Relaxed structures from a DFT study of Co on Ga's site in GaSb (F-43m)

They can include metastable forms and reference structures, such as a clean host or a free molecule. Learned potentials proposed many of the starting structures, and made any amorphous part.

A periodic cell (CoGa26Sb27), relaxed in r2SCAN+rVV10:
54
Lattice="9.157 0 -9.157 0 9.157 -9.157 9.157 9.157 0" pbc="T T T"
Sb 16.923 16.952 -16.935
Sb 10.643 10.474 -16.816
Sb 13.739 13.742 -16.788
Ga 9.139 6.176 -15.295
Ga 9.198 12.159 -15.27
Ga 15.267 12.222 -15.266
Ga 12.211 15.262 -15.261
Ga 12.254 9.162 -15.217
Sb 10.692 7.626 -13.724
Sb 7.634 10.683 -13.724
Sb 13.732 10.714 -13.736
Sb 10.685 13.743 -13.73
Sb 16.789 13.74 -13.737
Sb 13.736 16.784 -13.734
Ga 6.105 6.105 -12.206
Ga 12.192 6.078 -12.191
Ga 9.162 9.152 -12.2
Ga 12.204 12.223 -12.201
Sb 10.671 4.514 -10.664
Sb 7.64 7.62 -10.675
Sb 13.722 7.625 -10.693
Sb 16.828 10.442 -10.652
Sb 4.59 10.682 -10.678
Sb 10.679 10.688 -10.679
Sb 13.735 13.738 -10.677
Sb 7.635 13.772 -10.68
Sb 10.534 16.953 -10.55
Co 9.162 0.122 -9.152
Ga 9.157 6.076 -9.156
Ga 3.013 6.176 -9.169
Ga 12.198 9.149 -9.161
Ga 6.115 9.151 -9.152
Ga 15.287 12.148 -9.182
Ga 9.154 12.228 -9.16
Ga 15.295 6.173 -9.137
Ga 3.04 12.155 -9.116
Sb 7.648 4.514 -7.642
Sb 4.59 7.626 -7.622
Sb 10.673 7.618 -7.636
Sb 7.634 10.688 -7.634
Sb 13.721 10.68 -7.634
Sb 10.674 13.765 -7.636
Ga 6.131 0.026 -6.128
Ga 3.042 3.081 -6.114
Ga 6.122 6.078 -6.121
Ga 9.151 9.151 -6.111
Sb 4.578 4.575 -4.578
Sb 7.62 7.624 -4.59
Sb 10.681 10.682 -4.591
Ga 6.054 9.157 -3.102
Ga 3.029 0.026 -3.026
Ga 6.118 3.079 -3.039
Ga 9.183 6.171 -3.024
Ga 9.128 12.154 -3.031

A periodic cell (CoGa26Sb27, net moment 2 μB), relaxed in r2SCAN+rVV10 with forces of up to 0.13 eV/Å left:
54
Lattice="9.157 0 -9.157 0 9.157 -9.157 9.157 9.157 0" pbc="T T T"
Ga 12.183 12.192 -18.285
Ga 15.268 15.284 -18.295
Sb 10.575 10.579 -16.894
Sb 13.726 13.728 -16.786
Sb 16.835 16.822 -16.83
Ga 9.143 6.126 -15.264
Ga 12.179 9.218 -15.292
Ga 9.189 12.195 -15.286
Ga 15.256 12.216 -15.258
Sb 10.694 7.635 -13.744
Sb 7.641 10.689 -13.732
Sb 13.733 10.681 -13.737
Sb 10.685 13.73 -13.742
Sb 16.783 13.73 -13.731
Sb 13.735 16.782 -13.736
Ga 6.105 6.113 -12.207
Ga 12.213 6.119 -12.208
Ga 9.164 9.152 -12.21
Ga 15.288 9.219 -12.18
Ga 12.213 12.217 -12.214
Ga 18.286 12.199 -12.186
Ga 9.178 15.283 -12.203
Sb 10.689 4.562 -10.689
Sb 7.638 7.625 -10.676
Sb 13.745 7.636 -10.69
Sb 4.582 10.687 -10.672
Sb 10.684 10.683 -10.684
Sb 7.635 13.746 -10.678
Sb 13.74 13.73 -10.687
Sb 16.888 10.588 -10.584
Sb 10.639 16.824 -10.636
Ga 3.047 6.127 -9.168
Ga 9.158 6.085 -9.155
Ga 6.105 9.152 -9.15
Ga 12.211 9.153 -9.16
Ga 9.159 12.216 -9.155
Ga 15.285 12.198 -9.182
Co 9.149 18.23 -9.163
Sb 7.624 4.562 -7.623
Sb 4.57 7.635 -7.62
Sb 10.675 7.627 -7.636
Sb 7.63 10.683 -7.629
Sb 13.735 10.686 -7.639
Sb 10.683 13.741 -7.63
Ga 6.12 0.029 -6.114
Ga 3.051 3.069 -6.105
Ga 6.107 6.12 -6.099
Ga 12.209 6.111 -6.106
Ga 9.151 9.152 -6.1
Sb 4.58 4.578 -4.577
Sb 7.621 7.637 -4.563
Sb 10.674 10.687 -4.579
Ga 3.042 0.029 -3.038
Ga 6.113 3.071 -3.044

A periodic cell (CoGa26Sb27, charge +2), relaxed in r2SCAN+rVV10 with forces of up to 0.12 eV/Å left:
54
Lattice="9.157 0 -9.157 0 9.157 -9.157 9.157 9.157 0" pbc="T T T"
Sb 10.467 10.523 -16.94
Sb 13.712 13.694 -16.812
Sb 16.843 16.883 -16.796
Ga 12.15 9.188 -15.295
Ga 9.167 6.12 -15.243
Sb 13.718 10.698 -13.752
Sb 10.68 13.69 -13.764
Sb 10.677 7.636 -13.722
Sb 7.611 10.673 -13.7
Sb 16.764 13.703 -13.731
Sb 13.723 16.72 -13.748
Ga 9.144 9.147 -12.189
Ga 15.291 9.191 -12.199
Ga 12.19 12.203 -12.2
Ga 15.259 15.244 -12.196
Sb 10.675 4.578 -10.693
Sb 7.619 7.611 -10.677
Sb 13.746 7.644 -10.693
Sb 4.577 10.663 -10.687
Sb 10.675 10.67 -10.68
Sb 7.646 13.742 -10.679
Sb 13.733 13.701 -10.684
Sb 10.608 16.877 -10.701
Sb 16.959 10.544 -10.566
Ga 3.022 6.141 -9.161
Ga 9.152 6.101 -9.16
Ga 15.278 6.136 -9.166
Ga 6.104 9.15 -9.159
Ga 12.203 9.149 -9.162
Ga 9.152 12.203 -9.161
Co 9.136 18.16 -9.182
Ga 6.141 3.017 -9.136
Sb 7.622 4.58 -7.634
Sb 4.551 7.646 -7.639
Sb 10.683 7.614 -7.647
Sb 7.626 10.674 -7.644
Sb 13.723 10.669 -7.637
Sb 10.656 13.746 -7.649
Ga 6.074 0.031 -6.068
Ga 9.102 3.024 -6.118
Ga 3.055 3.094 -6.13
Ga 6.075 6.123 -6.109
Ga 12.191 6.074 -6.131
Ga 9.161 9.153 -6.131
Ga 6.103 12.206 -6.127
Sb 4.575 4.578 -4.583
Sb 7.621 7.642 -4.61
Sb 10.688 10.681 -4.624
Ga 3.07 0.032 -3.102
Ga 0.033 3.037 -3.058
Ga 3.07 6.119 -3.055
Ga 9.132 6.116 -3.087
Ga 6.093 3.088 -3.032
Ga 2.991 3.003 -0.034

A periodic cell (CoGa26Sb27, charge +2, net moment 2 μB), relaxed in r2SCAN+rVV10 with forces of up to 0.22 eV/Å left:
54
Lattice="9.157 0 -9.157 0 9.157 -9.157 9.157 9.157 0" pbc="T T T"
Ga 12.188 12.186 -18.296
Sb 10.598 10.546 -16.869
Sb 13.737 13.713 -16.789
Sb 16.826 16.863 -16.825
Ga 9.162 6.145 -15.259
Ga 12.202 9.208 -15.265
Ga 9.175 12.186 -15.281
Ga 12.208 15.253 -15.265
Sb 10.689 7.636 -13.729
Sb 7.628 10.687 -13.727
Sb 13.735 10.687 -13.735
Sb 10.683 13.713 -13.735
Sb 16.788 13.713 -13.732
Sb 13.736 16.751 -13.734
Ga 6.109 6.096 -12.2
Ga 12.209 6.119 -12.201
Ga 9.149 9.171 -12.203
Ga 15.261 9.196 -12.213
Ga 12.201 12.219 -12.201
Sb 10.683 4.555 -10.674
Sb 7.627 7.613 -10.68
Sb 13.733 7.63 -10.683
Sb 4.581 10.686 -10.687
Sb 10.677 10.671 -10.675
Sb 13.733 13.713 -10.681
Sb 7.635 13.751 -10.678
Sb 10.637 16.865 -10.651
Sb 16.856 10.551 -10.621
Ga 6.128 3.031 -9.15
Ga 9.157 6.106 -9.157
Ga 6.103 9.174 -9.165
Ga 9.154 12.233 -9.158
Co 9.146 18.261 -9.165
Ga 15.271 6.146 -9.147
Ga 3.043 6.15 -9.149
Ga 12.209 9.172 -9.149
Sb 7.639 4.555 -7.63
Sb 4.582 7.636 -7.625
Sb 10.687 7.608 -7.631
Sb 7.635 10.671 -7.637
Sb 13.73 10.681 -7.624
Sb 10.675 13.747 -7.636
Ga 6.096 0.023 -6.084
Ga 3.053 3.09 -6.108
Ga 6.108 6.119 -6.108
Ga 9.163 9.169 -6.112
Ga 6.114 12.221 -6.111
Sb 4.578 4.583 -4.577
Sb 7.628 7.63 -4.582
Sb 10.69 10.681 -4.592
Ga 3.066 0.023 -3.065
Ga 9.166 6.142 -3.05
Ga 0.007 3.031 -3.032
Ga 6.109 3.09 -3.044

A periodic cell (CoGa26Sb27, charge -2, net moment 2 μB), relaxed in r2SCAN+rVV10 with forces of up to 0.17 eV/Å left:
54
Lattice="9.157 0 -9.157 0 9.157 -9.157 9.157 9.157 0" pbc="T T T"
Ga 12.193 12.17 -18.268
Ga 15.299 15.301 -18.246
Sb 16.901 16.912 -16.914
Sb 10.635 10.597 -16.832
Sb 13.731 13.734 -16.791
Ga 12.202 9.183 -15.269
Ga 9.201 12.171 -15.275
Ga 15.252 12.212 -15.251
Ga 12.215 15.25 -15.256
Ga 18.245 15.305 -15.305
Ga 15.299 18.265 -15.303
Sb 10.681 7.617 -13.753
Sb 7.618 10.683 -13.744
Sb 13.733 10.671 -13.737
Sb 10.681 13.734 -13.739
Sb 16.791 13.735 -13.732
Sb 13.735 16.792 -13.736
Ga 12.199 6.105 -12.195
Ga 9.161 9.153 -12.224
Ga 15.273 9.195 -12.196
Ga 6.117 12.22 -12.195
Ga 12.219 12.212 -12.218
Ga 18.263 12.161 -12.186
Ga 9.227 15.299 -12.17
Ga 15.256 15.251 -12.213
Ga 12.17 18.264 -12.17
Sb 10.679 4.545 -10.683
Sb 7.632 7.63 -10.682
Sb 13.754 7.622 -10.683
Sb 4.571 10.683 -10.693
Sb 10.682 10.684 -10.682
Sb 13.739 13.734 -10.677
Sb 7.631 13.772 -10.681
Sb 16.853 10.572 -10.617
Sb 10.559 16.91 -10.568
Ga 9.157 6.082 -9.156
Ga 6.091 9.153 -9.152
Ga 12.224 9.152 -9.16
Ga 9.158 12.23 -9.156
Ga 15.285 12.161 -9.206
Ga 12.167 15.305 -9.223
Co 9.174 0.089 -9.142
Sb 7.63 4.545 -7.633
Sb 4.563 7.617 -7.632
Sb 10.68 7.63 -7.631
Sb 7.631 10.685 -7.632
Sb 13.741 10.687 -7.622
Sb 10.682 13.772 -7.632
Ga 6.12 6.105 -6.112
Ga 9.153 9.153 -6.087
Ga 12.198 12.221 -6.114
Sb 4.578 4.585 -4.578
Sb 7.631 7.622 -4.556
Sb 10.692 10.686 -4.569

A periodic cell (CoGa26Sb27, charge -4), relaxed in r2SCAN+rVV10 with forces of up to 0.14 eV/Å left:
54
Lattice="9.157 0 -9.157 0 9.157 -9.157 9.157 9.157 0" pbc="T T T"
Ga 12.139 12.131 -18.227
Ga 15.328 15.326 -18.183
Sb 10.491 10.496 -16.98
Sb 16.911 17.006 -16.915
Sb 13.715 13.715 -16.814
Ga 12.131 9.255 -15.339
Ga 9.241 12.124 -15.327
Ga 12.203 15.211 -15.265
Ga 18.185 15.325 -15.335
Ga 15.274 18.23 -15.276
Ga 15.224 12.224 -15.223
Sb 10.669 7.625 -13.791
Sb 7.61 10.696 -13.761
Sb 10.655 13.714 -13.756
Sb 13.735 10.628 -13.737
Sb 16.814 13.722 -13.716
Sb 13.74 16.721 -13.733
Ga 12.195 6.144 -12.195
Ga 9.162 9.162 -12.239
Ga 6.133 12.234 -12.175
Ga 12.247 12.223 -12.25
Ga 15.274 15.216 -12.203
Ga 12.201 18.227 -12.194
Ga 15.336 9.255 -12.132
Ga 18.223 12.123 -12.148
Ga 9.288 15.323 -12.14
Sb 10.69 4.537 -10.698
Sb 7.635 7.63 -10.678
Sb 13.79 7.626 -10.67
Sb 4.551 10.696 -10.694
Sb 10.693 10.702 -10.692
Sb 13.755 13.724 -10.663
Sb 7.638 13.821 -10.673
Sb 10.558 17.003 -10.56
Sb 16.972 10.5 -10.491
Ga 12.144 15.327 -9.285
Ga 9.157 6.059 -9.155
Ga 12.24 9.162 -9.16
Ga 15.322 12.134 -9.245
Ga 9.16 12.256 -9.154
Co 9.154 18.267 -9.161
Ga 6.078 9.163 -9.148
Sb 7.617 4.538 -7.617
Sb 4.527 7.626 -7.639
Sb 10.683 7.627 -7.632
Sb 7.627 10.702 -7.618
Sb 13.764 10.701 -7.612
Sb 10.684 13.822 -7.634
Ga 6.12 6.145 -6.112
Ga 9.156 9.16 -6.07
Ga 12.182 12.233 -6.13
Sb 4.58 4.596 -4.575
Sb 7.646 7.627 -4.518
Sb 10.706 10.695 -4.545

A periodic cell (CoGa26Sb27, charge -3, net moment 1 μB), relaxed in r2SCAN+rVV10:
54
Lattice="9.157 0 -9.157 0 9.157 -9.157 9.157 9.157 0" pbc="T T T"
Ga 12.164 12.157 -18.237
Ga 15.316 15.301 -18.214
Sb 10.559 10.544 -16.901
Sb 16.934 16.936 -16.931
Sb 13.724 13.726 -16.79
Ga 12.16 9.22 -15.299
Ga 9.224 12.155 -15.295
Ga 18.221 15.301 -15.313
Ga 15.309 18.254 -15.308
Ga 15.235 12.205 -15.235
Ga 12.216 15.239 -15.247
Sb 10.675 7.614 -13.768
Sb 13.733 10.646 -13.733
Sb 7.622 10.688 -13.748
Sb 10.675 13.724 -13.739
Sb 16.787 13.731 -13.727
Sb 13.73 16.799 -13.73
Ga 12.198 6.12 -12.19
Ga 9.162 9.148 -12.229
Ga 15.305 9.222 -12.157
Ga 6.118 12.214 -12.186
Ga 12.23 12.203 -12.23
Ga 18.238 12.161 -12.168
Ga 15.25 15.244 -12.215
Ga 9.253 15.298 -12.145
Ga 12.152 18.255 -12.148
Sb 10.682 4.546 -10.682
Sb 7.629 7.628 -10.68
Sb 13.773 7.617 -10.671
Sb 4.557 10.687 -10.678
Sb 10.684 10.682 -10.683
Sb 13.738 13.731 -10.678
Sb 7.632 13.775 -10.675
Sb 16.902 10.553 -10.563
Sb 10.528 16.937 -10.523
Co 9.148 0.06 -9.153
Ga 12.23 9.147 -9.158
Ga 15.293 12.159 -9.225
Ga 12.152 15.302 -9.241
Ga 9.152 6.072 -9.15
Ga 6.08 9.145 -9.143
Ga 9.159 12.229 -9.148
Sb 7.621 4.543 -7.621
Sb 4.539 7.615 -7.627
Sb 10.68 7.626 -7.627
Sb 7.626 10.681 -7.622
Sb 13.751 10.689 -7.623
Sb 10.684 13.775 -7.623
Ga 6.119 6.122 -6.105
Ga 9.148 9.145 -6.074
Ga 12.194 12.211 -6.111
Sb 4.577 4.584 -4.574
Sb 10.682 10.689 -4.553
Sb 7.638 7.616 -4.526

A periodic cell (CoGa26Sb27, charge -1, net moment 3 μB), relaxed in r2SCAN+rVV10 with forces of up to 0.11 eV/Å left:
54
Lattice="9.157 0 -9.157 0 9.157 -9.157 9.157 9.157 0" pbc="T T T"
Ga 12.181 12.178 -18.291
Ga 15.267 15.281 -18.282
Sb 10.584 10.597 -16.887
Sb 13.723 13.723 -16.794
Sb 16.82 16.84 -16.82
Ga 12.182 9.211 -15.294
Ga 9.183 12.18 -15.29
Ga 15.256 12.212 -15.257
Ga 12.209 15.252 -15.262
Ga 18.286 15.283 -15.265
Sb 10.691 7.64 -13.747
Sb 7.63 10.691 -13.734
Sb 13.733 10.683 -13.737
Sb 10.678 13.724 -13.747
Sb 16.789 13.728 -13.727
Sb 13.735 16.779 -13.736
Ga 12.211 6.118 -12.207
Ga 3.05 9.157 -12.203
Ga 9.16 9.153 -12.215
Ga 15.288 9.215 -12.177
Ga 6.118 12.228 -12.197
Ga 12.213 12.213 -12.214
Ga 18.291 12.186 -12.182
Ga 9.192 15.282 -12.202
Ga 15.262 15.254 -12.206
Sb 10.689 4.573 -10.688
Sb 7.634 7.63 -10.681
Sb 13.746 7.64 -10.686
Sb 4.582 10.69 -10.684
Sb 10.682 10.685 -10.682
Sb 13.743 13.726 -10.679
Sb 7.639 13.763 -10.675
Sb 16.882 10.605 -10.588
Sb 10.653 16.841 -10.647
Ga 9.157 6.089 -9.155
Ga 6.102 9.153 -9.154
Ga 12.214 9.154 -9.157
Ga 9.158 12.217 -9.155
Ga 15.288 12.185 -9.177
Ga 12.206 15.283 -9.181
Co 9.151 18.231 -9.161
Sb 7.625 4.573 -7.623
Sb 4.573 7.638 -7.623
Sb 10.68 7.631 -7.632
Sb 7.632 10.684 -7.63
Sb 13.733 10.692 -7.63
Sb 10.677 13.76 -7.636
Ga 6.109 0 -6.107
Ga 3.044 3.071 -6.111
Ga 6.111 6.119 -6.097
Ga 9.155 9.152 -6.096
Sb 4.58 4.585 -4.577
Sb 7.626 7.642 -4.558
Sb 10.683 10.691 -4.578

A periodic cell (CoGa26Sb27, charge +1, net moment 1 μB), relaxed in r2SCAN+rVV10 with forces of up to 0.24 eV/Å left:
54
Lattice="9.157 0 -9.157 0 9.157 -9.157 9.157 9.157 0" pbc="T T T"
Sb 10.567 10.511 -16.901
Sb 13.722 13.711 -16.799
Sb 16.801 16.865 -16.825
Ga 9.144 6.143 -15.266
Ga 12.191 9.196 -15.279
Ga 9.168 12.163 -15.292
Sb 10.684 7.634 -13.737
Sb 7.626 10.678 -13.726
Sb 13.723 10.691 -13.748
Sb 10.673 13.711 -13.749
Sb 16.775 13.71 -13.738
Sb 13.724 16.737 -13.744
Ga 12.205 6.108 -12.212
Ga 9.149 9.147 -12.202
Ga 15.25 9.191 -12.222
Ga 12.194 12.208 -12.212
Ga 15.259 15.243 -12.203
Sb 10.677 4.545 -10.686
Sb 7.626 7.608 -10.684
Sb 13.726 7.632 -10.694
Sb 4.582 10.68 -10.687
Sb 10.671 10.679 -10.685
Sb 13.727 13.709 -10.688
Sb 7.633 13.759 -10.683
Sb 10.636 16.864 -10.675
Sb 16.867 10.512 -10.605
Ga 9.15 6.08 -9.164
Ga 15.259 6.138 -9.157
Ga 3.038 6.15 -9.161
Ga 12.193 9.148 -9.166
Ga 6.108 9.15 -9.166
Ga 9.146 12.217 -9.167
Ga 15.279 12.171 -9.158
Co 9.138 18.207 -9.174
Ga 3.018 12.165 -9.149
Sb 10.659 13.758 -7.651
Sb 7.63 4.544 -7.636
Sb 4.578 7.637 -7.63
Sb 10.671 7.609 -7.645
Sb 7.627 10.678 -7.642
Sb 13.708 10.677 -7.638
Ga 6.074 0.035 -6.084
Ga 3.037 3.092 -6.121
Ga 6.098 6.105 -6.114
Ga 12.193 6.083 -6.124
Ga 9.151 9.147 -6.125
Ga 6.101 12.208 -6.121
Sb 4.573 4.576 -4.583
Sb 7.611 7.636 -4.594
Sb 10.673 10.681 -4.607
Ga 3.067 0.037 -3.084
Ga 9.154 6.137 -3.071
Ga 6.109 3.083 -3.047
Ga 9.148 12.173 -3.035

A periodic cell (CoGa63Sb64, net moment 2 μB), relaxed in r2SCAN+rVV10:
128
Lattice="-12.2093 0 12.2093 0 12.2093 12.2093 -12.2093 12.2093 0" pbc="T T T"
Ga -3.023 -0.002 3.024
Ga -9.162 6.114 3.048
Sb -4.575 4.576 4.575
Sb -7.631 7.632 4.579
Sb -10.682 10.688 4.563
Sb -13.727 13.736 4.562
Ga -6.104 0.008 6.105
Ga -12.21 6.102 6.111
Ga -6.105 6.106 6.105
Ga -15.257 9.161 6.103
Ga -9.162 9.168 6.096
Ga -12.209 12.206 6.094
Ga -15.253 15.262 6.099
Sb -7.634 4.576 7.634
Sb -10.678 7.632 7.629
Sb -4.579 7.631 7.631
Sb -13.731 10.684 7.633
Sb -7.63 10.681 7.63
Sb -16.785 13.739 7.633
Sb -10.683 13.735 7.623
Sb -13.736 16.788 7.632
Ga -6.11 3.053 9.165
Ga -9.164 6.104 9.163
Ga -3.047 6.114 9.162
Ga -18.316 9.162 9.162
Ga -12.209 9.153 9.158
Ga -6.096 9.168 9.161
Ga -15.259 12.209 9.159
Ga -9.154 12.214 9.154
Ga -12.205 15.263 9.155
Sb -10.685 4.56 10.683
Sb -13.735 7.625 10.683
Sb -7.63 7.632 10.678
Sb -16.785 10.684 10.687
Sb -10.681 10.684 10.68
Sb -4.564 10.689 10.683
Sb -19.856 13.737 10.691
Sb -13.734 13.739 10.684
Sb -7.623 13.735 10.684
Sb -16.786 16.788 10.683
Sb -10.686 16.793 10.686
Sb -13.736 19.852 10.682
Ga -18.308 6.102 12.209
Ga -12.21 6.093 12.209
Ga -6.112 6.101 12.208
Ga -15.26 9.153 12.21
Ga -9.159 9.154 12.209
Ga -18.324 12.206 12.209
Ga -12.209 12.209 12.209
Ga -6.095 12.207 12.21
Ga -21.398 15.241 12.241
Ga -15.263 15.263 12.214
Ga -9.155 15.263 12.205
Ga -12.208 18.332 12.211
Ga -15.247 21.388 12.23
Co -12.206 24.377 12.213
Sb -13.735 4.56 13.734
Sb -16.789 7.632 13.741
Sb -10.684 7.625 13.735
Sb -19.855 10.688 13.736
Sb -13.738 10.684 13.738
Sb -7.633 10.684 13.732
Sb -22.972 13.65 13.657
Sb -16.795 13.734 13.735
Sb -10.684 13.739 13.735
Sb -4.561 13.737 13.727
Sb -19.85 16.779 13.736
Sb -13.732 16.793 13.733
Sb -7.632 16.789 13.736
Sb -16.791 19.836 13.729
Sb -10.682 19.856 13.737
Sb -13.676 22.933 13.673
Ga -21.393 12.252 15.234
Ga -24.385 15.241 15.23
Ga -12.233 21.39 15.247
Ga -15.256 6.104 15.256
Ga -18.322 9.168 15.257
Ga -12.21 9.154 15.26
Ga -6.102 9.162 15.257
Ga -15.264 12.214 15.265
Ga -9.16 12.209 15.26
Ga -18.32 15.264 15.266
Ga -12.214 15.263 15.264
Ga -6.099 15.262 15.253
Ga -21.362 18.317 15.266
Ga -15.26 18.321 15.261
Sb -13.74 7.632 16.789
Sb -16.789 10.681 16.789
Sb -10.688 10.684 16.787
Sb -19.844 13.727 16.783
Sb -13.735 13.736 16.796
Sb -7.633 13.739 16.786
Sb -22.893 16.779 16.778
Sb -16.785 16.788 16.785
Sb -10.682 16.789 16.787
Sb -19.836 19.846 16.791
Sb -13.729 19.837 16.79
Sb -16.778 22.895 16.779
Ga -12.21 6.102 18.307
Ga -15.257 9.168 18.322
Ga -9.161 9.161 18.316
Ga -18.315 12.213 18.313
Ga -12.21 12.207 18.326
Ga -21.361 15.264 18.308
Ga -15.267 15.264 18.321
Ga -9.166 15.262 18.32
Ga -18.314 18.314 18.314
Sb -16.785 13.726 19.844
Sb -19.842 16.788 19.843
Sb -13.734 16.779 19.849
Sb -22.9 19.837 19.838
Sb -16.791 19.845 19.837
Sb -19.848 22.894 19.849
Sb -13.738 10.688 19.856
Sb -10.692 13.738 19.857
Ga -9.186 12.208 21.394
Ga -15.235 12.253 21.394
Ga -12.246 15.239 21.399
Ga -18.307 15.264 21.362
Ga -21.368 18.321 21.367
Ga -15.266 18.315 21.362
Ga -24.397 21.389 21.38
Sb -16.778 16.779 22.894
Sb -19.838 19.837 22.898
Sb -13.653 13.644 22.975
Sb -22.955 22.933 22.951
Ga -15.228 15.238 24.384
Ga -21.382 21.39 24.397

A periodic cell (CoGa63Sb64, charge -1, net moment 3 μB), relaxed in r2SCAN+rVV10:
128
Lattice="-12.2093 0 12.2093 0 12.2093 12.2093 -12.2093 12.2093 0" pbc="T T T"
Co -0.003 0.006 0.003
Ga -6.099 3.05 3.048
Sb -4.578 4.58 4.578
Sb -7.631 7.633 4.578
Sb -10.684 10.686 4.565
Sb -13.735 13.737 4.565
Ga -6.105 -0.001 6.106
Ga -9.162 3.05 6.111
Ga -12.211 6.106 6.105
Ga -6.104 6.108 6.105
Ga -9.164 9.166 6.099
Ga -12.21 12.212 6.095
Ga -6.105 12.212 6.105
Ga -15.256 15.259 6.099
Sb -7.631 4.58 7.631
Sb -10.681 7.632 7.631
Sb -4.577 7.634 7.632
Sb -13.735 10.685 7.628
Sb -7.63 10.683 7.631
Sb -16.788 13.739 7.63
Sb -10.684 13.736 7.628
Sb -13.737 16.79 7.631
Ga -9.163 6.101 9.163
Ga -12.211 9.158 9.156
Ga -6.099 9.165 9.164
Ga -15.263 12.21 9.156
Ga -9.156 12.214 9.156
Ga -18.319 15.259 9.162
Ga -12.207 15.266 9.157
Ga -15.254 18.325 9.165
Sb -10.684 4.567 10.684
Sb -13.735 7.629 10.684
Sb -7.63 7.631 10.682
Sb -16.791 10.685 10.684
Sb -10.682 10.683 10.682
Sb -4.566 10.686 10.685
Sb -19.852 13.737 10.683
Sb -13.736 13.738 10.682
Sb -7.628 13.736 10.684
Sb -16.787 16.79 10.681
Sb -10.684 16.794 10.685
Sb -13.734 19.859 10.684
Ga -18.314 6.107 12.208
Ga -12.209 6.096 12.21
Ga -6.105 6.106 12.212
Ga -15.264 9.158 12.208
Ga -9.155 9.158 12.212
Ga -18.324 12.212 12.21
Ga -12.21 12.211 12.21
Ga -6.094 12.212 12.21
Ga -21.389 15.241 12.239
Ga -15.262 15.266 12.212
Ga -9.156 15.266 12.208
Ga -12.209 18.331 12.21
Ga -15.24 21.392 12.241
Sb -13.734 4.566 13.734
Sb -16.788 7.631 13.738
Sb -10.684 7.63 13.735
Sb -19.852 10.686 13.735
Sb -13.736 10.683 13.737
Sb -7.627 10.685 13.735
Sb -22.951 13.676 13.675
Sb -16.79 13.736 13.735
Sb -10.682 13.738 13.736
Sb -4.565 13.737 13.735
Sb -19.842 16.786 13.732
Sb -13.734 16.793 13.735
Sb -7.631 16.79 13.738
Sb -16.784 19.844 13.731
Sb -10.683 19.859 13.735
Sb -13.674 22.956 13.674
Ga -21.389 12.241 15.239
Ga -24.387 15.24 15.239
Ga -12.241 21.393 15.24
Ga -15.239 24.391 15.239
Ga -15.256 6.1 15.256
Ga -18.319 9.165 15.256
Ga -12.208 9.158 15.265
Ga -15.263 12.213 15.264
Ga -9.156 12.21 15.264
Ga -18.317 15.264 15.264
Ga -12.211 15.266 15.263
Ga -21.365 18.313 15.264
Ga -15.263 18.319 15.264
Ga -9.164 18.324 15.255
Ga -18.31 21.367 15.264
Sb -13.737 7.631 16.788
Sb -16.787 10.683 16.789
Sb -10.684 10.686 16.792
Sb -19.843 13.732 16.785
Sb -13.734 13.736 16.791
Sb -7.63 13.739 16.788
Sb -22.896 16.786 16.786
Sb -16.787 16.788 16.787
Sb -10.681 16.79 16.788
Sb -19.84 19.843 16.788
Sb -13.731 19.844 16.785
Sb -16.785 22.898 16.785
Ga -12.207 6.106 18.315
Ga -15.254 9.165 18.321
Ga -12.209 12.212 18.326
Ga -21.365 15.264 18.311
Ga -15.264 15.264 18.318
Ga -18.314 18.315 18.314
Ga -21.365 21.367 18.319
Ga -15.263 21.367 18.311
Sb -16.785 13.732 19.843
Sb -19.841 16.788 19.841
Sb -13.732 16.786 19.842
Sb -22.897 19.845 19.844
Sb -16.788 19.843 19.841
Sb -19.843 22.899 19.843
Sb -13.733 10.686 19.855
Sb -10.683 13.737 19.853
Ga -15.239 12.241 21.39
Ga -12.239 15.241 21.389
Ga -18.311 15.264 21.366
Ga -21.365 18.32 21.366
Ga -15.264 18.313 21.365
Ga -24.385 21.394 21.391
Ga -18.318 21.367 21.366
Ga -21.39 24.391 21.39
Sb -16.785 16.787 22.896
Sb -19.844 19.845 22.897
Sb -13.676 13.677 22.951
Sb -22.956 22.961 22.958
Ga -15.239 15.241 24.388
Ga -21.389 21.394 24.387
